Relaxed structures: CdGeP2

In CdGeP2, one P atom in 16 was replaced by N, Cl or Br. All runs used one cell of 32 atoms, in which the atoms and the lattice relaxed.

N substituting for P in CdGeP2 (I-42d), 1 in 16, relaxed in HSE06:
32
Lattice="5.7015 -5.7412 0.0313 -5.7015 -5.7412 -0.0313 -0.0597 5.7412 -10.6402" pbc="T T T"
Ge -2.891 -2.803 -10.585
Cd -0.117 0 -10.505
P -1.635 -4.287 -9.281
P -4.199 -1.379 -9.271
P 1.529 -1.481 -9.22
P -1.813 1.437 -9.228
Ge 2.825 -0.014 -7.955
Cd -0.095 2.846 -7.981
Cd 0.081 -3.064 -7.798
Ge -3.104 0.096 -7.81
P -1.49 -1.203 -6.691
N 1.388 -4.693 -6.642
P 4.266 -1.203 -6.593
P 1.388 1.25 -6.642
Ge 0.179 -5.645 -5.506
Cd 2.695 -3.064 -5.487
Cd -2.831 -2.895 -5.335
Ge -0.049 -0.014 -5.33
P -1.113 -4.304 -4.088
P 1.248 -1.481 -4.065
P 1.273 -7.121 -4.045
P 4.411 -4.287 -4.004
Cd -2.808 -5.741 -2.811
Ge -0.034 -8.544 -2.731
Ge 0.021 -2.871 -2.651
Cd 2.82 -5.705 -2.591
P -4.27 -4.089 -1.469
P -1.433 -7.313 -1.338
P -1.433 -1.622 -1.338
P 1.404 -4.089 -1.207
Cd -5.685 -5.705 -0.085
Ge 2.815 -8.612 0.007

N substituting for P in CdGeP2 (I-42d), 1 in 16, relaxed in PBEsol:
32
Lattice="5.657 -5.6963 0.0293 -5.657 -5.6963 -0.0293 -0.0554 5.6963 -10.6362" pbc="T T T"
Ge -2.862 -2.779 -10.576
Cd -0.11 -0.001 -10.502
P -1.593 -4.251 -9.27
P -4.189 -1.369 -9.268
P 1.493 -1.474 -9.216
P -1.772 1.426 -9.23
Ge 2.804 -0.016 -7.955
Cd -0.095 2.824 -7.974
Cd 0.096 -3.048 -7.782
Ge -3.071 0.092 -7.815
P -1.466 -1.22 -6.696
N 1.38 -4.635 -6.64
P 4.226 -1.22 -6.584
P 1.38 1.264 -6.64
Ge 0.173 -5.604 -5.495
Cd 2.663 -3.048 -5.499
Cd -2.803 -2.873 -5.336
Ge -0.045 -0.016 -5.326
P -1.125 -4.271 -4.08
P 1.266 -1.474 -4.064
P 1.291 -7.065 -4.042
P 4.353 -4.251 -4.01
Cd -2.788 -5.697 -2.808
Ge -0.036 -8.475 -2.734
Cd 2.798 -5.651 -2.592
Ge 0.022 -2.845 -2.645
P -4.236 -4.079 -1.473
P -1.421 -7.232 -1.337
P -1.421 -1.579 -1.337
P 1.393 -4.079 -1.201
Cd -5.64 -5.651 -0.081
Ge 2.792 -8.541 0.001

N substituting for P in CdGeP2 (I-42d), 1 in 16, relaxed in r2SCAN:
32
Lattice="5.7016 -5.7425 0.0303 -5.7016 -5.7425 -0.0303 -0.0579 5.7425 -10.6285" pbc="T T T"
Ge -2.888 -2.803 -10.571
Cd -0.115 0.001 -10.493
P -1.629 -4.287 -9.268
P -4.201 -1.381 -9.261
P 1.527 -1.482 -9.21
P -1.808 1.439 -9.219
Cd -0.093 2.846 -7.971
Ge 2.827 -0.014 -7.946
Cd 0.086 -3.066 -7.782
Ge -3.1 0.094 -7.804
P -1.488 -1.206 -6.684
N 1.389 -4.692 -6.635
P 4.267 -1.206 -6.586
P 1.389 1.252 -6.635
Ge 0.177 -5.649 -5.496
Cd 2.692 -3.066 -5.488
Cd -2.83 -2.896 -5.329
Ge -0.049 -0.014 -5.324
P -1.115 -4.304 -4.082
P 1.251 -1.482 -4.061
P 1.278 -7.123 -4.04
P 4.407 -4.288 -4.003
Cd -2.808 -5.742 -2.807
Ge -0.035 -8.546 -2.729
Cd 2.82 -5.704 -2.589
Ge 0.021 -2.871 -2.647
P -4.271 -4.093 -1.468
P -1.433 -7.312 -1.336
P -1.433 -1.618 -1.336
P 1.405 -4.093 -1.205
Cd -5.685 -5.704 -0.084
Ge 2.815 -8.613 0.005

Cl substituting for P in CdGeP2 (I-42d), 1 in 16, relaxed in HSE06:
32
Lattice="5.8021 -5.7336 -0.078 -5.7926 -5.7247 0.1221 0.1849 5.772 -11.0701" pbc="T T T"
Ge 3.074 2.856 -11.107
Cd 5.934 0.013 -11.029
Ge -2.707 2.87 -11.008
P -1.239 1.499 -9.788
P 1.849 -1.395 -9.716
P -1.528 -4.308 -9.55
P -3.93 -1.419 -9.583
Cd 0.014 -2.608 -8.471
Ge -2.409 -0.027 -8.522
Ge 3.011 0.014 -8.243
Cd 0.139 3.019 -8.177
Cl 2.048 -4.302 -7.508
P 4.485 -1.124 -6.871
P 1.519 1.253 -6.901
P -1.388 -1.248 -6.82
Ge 0.075 0.027 -5.515
Ge 0.116 -5.422 -5.355
Cd 3.116 -2.616 -5.368
Cd -2.949 -2.804 -5.304
P 4.541 -4.374 -4.188
P 1.106 -7.176 -4.069
P 1.196 -1.495 -4.129
P -1.436 -4.332 -3.915
Cd 2.872 -5.824 -2.837
Ge 0.001 -8.66 -2.668
Ge -0.103 -2.89 -2.704
Cd -3.008 -5.787 -2.552
P 1.492 -4.105 -1.477
P -1.459 -7.419 -1.298
P -1.47 -1.613 -1.288
P -4.42 -4.168 -1.161
Cd 0.116 -5.76 -0.14

Cl substituting for P in CdGeP2 (I-42d), 1 in 16, relaxed in PBEsol:
32
Lattice="5.7586 -5.6768 -0.0834 -5.7461 -5.6646 0.1201 0.1856 5.706 -11.0433" pbc="T T T"
Ge 3.061 2.82 -11.083
Cd 5.892 0.004 -11.008
Ge -2.686 2.826 -10.982
P -1.191 1.487 -9.761
P 1.822 -1.395 -9.691
P -3.915 -1.409 -9.562
P -1.485 -4.275 -9.529
Ge -2.367 -0.045 -8.502
Cd 0.035 -2.605 -8.43
Ge 2.992 0.008 -8.223
Cd 0.147 2.995 -8.158
Cl 2.031 -4.268 -7.449
P 1.512 1.261 -6.885
P -1.367 -1.279 -6.793
P 4.468 -1.127 -6.85
Ge 0.078 0.027 -5.501
Ge 0.103 -5.324 -5.364
Cd 3.085 -2.601 -5.377
Cd -2.929 -2.756 -5.299
P 4.482 -4.334 -4.187
P 1.104 -7.073 -4.096
P 1.202 -1.498 -4.125
P -1.466 -4.294 -3.914
Cd 2.856 -5.776 -2.841
Ge 0 -8.559 -2.684
Ge -0.111 -2.874 -2.7
Cd -3.003 -5.746 -2.552
P 1.491 -4.092 -1.483
P -1.443 -7.31 -1.304
P -1.459 -1.579 -1.285
P -4.392 -4.145 -1.17
Cd 0.124 -5.705 -0.132

Cl substituting for P in CdGeP2 (I-42d), 1 in 16, relaxed in r2SCAN:
32
Lattice="5.7982 -5.7285 -0.0791 -5.7889 -5.7197 0.1255 0.1893 5.7692 -11.0608" pbc="T T T"
Ge 3.08 2.857 -11.096
Cd 5.935 0.017 -11.019
Ge -2.701 2.867 -10.996
P -1.225 1.5 -9.78
P 1.85 -1.393 -9.706
P -3.925 -1.412 -9.569
P -1.517 -4.303 -9.535
Cd 0.026 -2.611 -8.451
Ge -2.394 -0.028 -8.514
Ge 3.012 0.017 -8.236
Cd 0.145 3.023 -8.167
Cl 2.055 -4.28 -7.492
P 4.485 -1.123 -6.864
P 1.52 1.256 -6.894
P -1.386 -1.252 -6.808
Ge 0.077 0.028 -5.509
Cd 3.105 -2.625 -5.377
Ge 0.107 -5.413 -5.349
Cd -2.95 -2.792 -5.296
P 4.533 -4.371 -4.189
P 1.101 -7.159 -4.069
P 1.199 -1.5 -4.13
P -1.441 -4.326 -3.91
Cd 2.873 -5.82 -2.837
Ge -0.001 -8.65 -2.668
Ge -0.104 -2.889 -2.7
Cd -3.009 -5.788 -2.551
P 1.496 -4.104 -1.476
P -1.458 -7.408 -1.296
P -1.469 -1.61 -1.285
P -4.417 -4.169 -1.161
Cd 0.12 -5.758 -0.141

Br substituting for P in CdGeP2 (I-42d), 1 in 16, relaxed in HSE06:
32
Lattice="5.8348 -5.7197 -0.1209 -5.8104 -5.6949 0.1223 0.2189 5.7082 -11.0866" pbc="T T T"
Cd 6.021 -0.044 -11.089
P 1.915 -1.455 -9.772
P -1.161 1.476 -9.844
P -3.848 -1.469 -9.664
P -1.476 -4.345 -9.616
Ge -2.293 -0.105 -8.617
Cd 0.118 -2.706 -8.503
Ge 3.055 -0.019 -8.306
Cd 0.197 3.01 -8.209
Br 2.005 -4.566 -7.39
P -1.285 -1.319 -6.891
P 4.527 -1.151 -6.929
P 1.57 1.227 -6.948
Ge 0.117 0.004 -5.563
Cd -2.954 -2.747 -5.367
Cd 3.155 -2.616 -5.405
Ge -0.003 -5.359 -5.347
P 4.613 -4.378 -4.268
P 1.12 -7.111 -4.155
P 1.224 -1.512 -4.16
P -1.519 -4.286 -3.891
Cd 2.917 -5.801 -2.917
Ge 0.039 -8.619 -2.748
Ge -0.096 -2.886 -2.729
Cd -3.049 -5.783 -2.533
P 1.517 -4.118 -1.537
P -1.437 -7.403 -1.358
P -1.453 -1.593 -1.314
P -4.432 -4.13 -1.163
Cd 0.14 -5.757 -0.18
Ge 2.928 -2.938 -0.103
Ge -2.877 -2.879 0.04

Br substituting for P in CdGeP2 (I-42d), 1 in 16, relaxed in PBEsol:
32
Lattice="5.7962 -5.6516 -0.1344 -5.7704 -5.625 0.1145 0.2226 5.6185 -11.0453" pbc="T T T"
Cd 0.226 -5.689 -10.949
P -1.098 1.459 -9.812
P 1.89 -1.483 -9.732
P -1.426 -4.318 -9.594
P -3.813 -1.456 -9.64
Ge -2.247 -0.109 -8.582
Cd 0.155 -2.736 -8.432
Ge 3.035 -0.034 -8.29
Cd 0.224 2.985 -8.195
Br 1.937 -4.634 -7.267
P -1.249 -1.354 -6.868
P 4.498 -1.179 -6.916
P 1.573 1.23 -6.928
Ge 0.123 -0.001 -5.551
Ge -0.071 -5.271 -5.365
Cd -2.938 -2.675 -5.38
Cd 3.106 -2.62 -5.424
P 4.569 -4.328 -4.276
P 1.121 -6.98 -4.197
P 1.236 -1.514 -4.155
P -1.565 -4.221 -3.889
Cd 2.909 -5.732 -2.933
Ge 0.037 -8.489 -2.781
Ge -0.097 -2.866 -2.724
Cd -3.05 -5.73 -2.535
P 1.52 -4.104 -1.542
P -1.421 -7.277 -1.373
P -1.438 -1.548 -1.319
P -4.406 -4.086 -1.182
Cd 0.15 -5.701 -0.169
Ge 2.921 -2.901 -0.11
Ge -2.848 -2.847 0.033

Br substituting for P in CdGeP2 (I-42d), 1 in 16, relaxed in r2SCAN:
32
Lattice="5.837 -5.7088 -0.129 -5.8106 -5.6817 0.1203 0.224 5.6863 -11.0715" pbc="T T T"
Cd 0.224 -5.737 -10.961
P 1.919 -1.472 -9.758
P -1.143 1.469 -9.832
P -3.833 -1.471 -9.658
P -1.461 -4.349 -9.61
Ge -2.274 -0.114 -8.608
Cd 0.138 -2.73 -8.478
Ge 3.057 -0.025 -8.304
Cd 0.21 3.009 -8.202
Br 1.996 -4.606 -7.348
P -1.269 -1.335 -6.885
P 4.524 -1.162 -6.928
P 1.577 1.225 -6.941
Ge 0.122 0 -5.56
Ge -0.038 -5.345 -5.351
Cd -2.957 -2.723 -5.371
Cd 3.142 -2.627 -5.414
P 4.617 -4.371 -4.277
P 1.12 -7.074 -4.171
P 1.23 -1.516 -4.159
P -1.534 -4.269 -3.887
Cd 2.924 -5.786 -2.925
Ge 0.041 -8.591 -2.764
Ge -0.096 -2.883 -2.726
Cd -3.056 -5.776 -2.532
P 1.522 -4.117 -1.539
P -1.433 -7.38 -1.367
P -1.451 -1.584 -1.315
P -4.432 -4.117 -1.169
Cd 0.145 -5.752 -0.179
Ge 2.936 -2.933 -0.108
Ge -2.873 -2.873 0.039
